Relaxed structures: SiGe

A uniaxial stress strained SiGe along [11-20]. Positive strain is tensile. The atoms and the rest of the lattice relaxed, so that the only stress is the imposed one.

SiGe (P63mc), -2.4% uniaxial strain along [11-20], relaxed in PBEsol (VASP):
{"group": "Cmc2_1", "cell": {"a": 3.806, "b": 6.794, "c": 6.46}, "sites": [["Ge", "4a", 0, 0.3351, 0.9362], ["Si", "4a", 0, 0.3346, 0.5638]]}

SiGe (P63mc), -1.2% uniaxial strain along [11-20], relaxed in PBEsol (VASP):
{"group": "Cmc2_1", "cell": {"a": 3.853, "b": 6.774, "c": 6.451}, "sites": [["Ge", "4a", 0, 0.3342, 0.9366], ["Si", "4a", 0, 0.334, 0.5634]]}

SiGe (P63mc), +1.2% uniaxial strain along [11-20], relaxed in PBEsol (VASP):
{"group": "Cmc2_1", "cell": {"a": 3.946, "b": 6.734, "c": 6.434}, "sites": [["Ge", "4a", 0, 0.3325, 0.4374], ["Si", "4a", 0, 0.3327, 0.0626]]}

SiGe (P63mc), +2.4% uniaxial strain along [11-20], relaxed in PBEsol (VASP):
{"group": "Cmc2_1", "cell": {"a": 3.993, "b": 6.712, "c": 6.425}, "sites": [["Ge", "4a", 0, 0.3316, 0.4378], ["Si", "4a", 0, 0.332, 0.0622]]}

SiGe (P63mc), +2.4% uniaxial strain along [11-20], other dimensions held, relaxed in PBEsol (VASP):
{"group": "Cmc2_1", "cell": {"a": 3.993, "b": 6.754, "c": 6.442}, "sites": [["Ge", "4a", 0, 0.3321, 0.4378], ["Si", "4a", 0, 0.3323, 0.0622]]}
